Relaxed structures: GaN

The outermost plane of Ga on both faces of a (110) film of GaN was replaced by B, Al or In. The film has 14 atoms in its cell. They relaxed, at the in-plane lattice that an earlier step gave it.

A (110) film of GaN, about 11 Å thick, relaxed in PBEsol (Quantum ESPRESSO):
14
Lattice="4.4965 0 0 0 3.1795 0 0 0 22.5388" pbc="T T F"
N 1.156 0 6.455
Ga 2.059 1.59 6.697
Ga 0.023 0 8.033
N 3.416 1.59 8.071
N 1.149 0 9.67
Ga 2.276 1.59 9.688
Ga 0.039 0 11.269
N 3.407 1.59 11.269
N 1.149 0 12.869
Ga 2.276 1.59 12.851
Ga 0.023 0 14.505
N 3.416 1.59 14.468
Ga 2.059 1.59 15.842
N 1.156 0 16.084

A (110) film of GaN, about 11 Å thick, with B for the outermost Ga, relaxed in PBEsol (Quantum ESPRESSO):
14
Lattice="4.4965 0 0 0 3.1795 0 0 0 22.6048" pbc="T T F"
N 1.553 0 6.893
B 2.148 1.59 7.137
Ga 4.477 0 7.994
N 3.331 1.59 8.012
N 1.027 0 9.714
Ga 2.153 1.59 9.725
Ga 4.425 0 11.302
N 3.293 1.59 11.302
N 1.027 0 12.89
Ga 2.153 1.59 12.88
Ga 4.477 0 14.61
N 3.331 1.59 14.593
B 2.148 1.59 15.468
N 1.553 0 15.712

A (110) film of GaN, about 11 Å thick, with Al for the outermost Ga, relaxed in PBEsol (Quantum ESPRESSO):
14
Lattice="4.4965 0 0 0 3.1795 0 0 0 22.6048" pbc="T T F"
N 1.241 0 6.564
Al 2.054 1.59 6.779
Ga 0.012 0 8.062
N 3.393 1.59 8.083
N 1.133 0 9.706
Ga 2.263 1.59 9.719
Ga 0.024 0 11.302
N 3.391 1.59 11.302
N 1.133 0 12.899
Ga 2.263 1.59 12.886
Ga 0.012 0 14.543
N 3.393 1.59 14.521
Al 2.054 1.59 15.826
N 1.241 0 16.041

A (110) film of GaN, about 11 Å thick, with In for the outermost Ga, relaxed in PBEsol (Quantum ESPRESSO):
14
Lattice="4.4965 0 0 0 3.1795 0 0 0 22.6048" pbc="T T F"
N 0.871 0 6.307
In 2.156 1.59 6.466
Ga 0.063 0 8.079
N 3.46 1.59 8.154
N 1.19 0 9.701
Ga 2.309 1.59 9.722
Ga 0.068 0 11.302
N 3.442 1.59 11.302
N 1.19 0 12.904
Ga 2.309 1.59 12.883
Ga 0.063 0 14.525
N 3.46 1.59 14.451
In 2.156 1.59 16.139
N 0.871 0 16.297
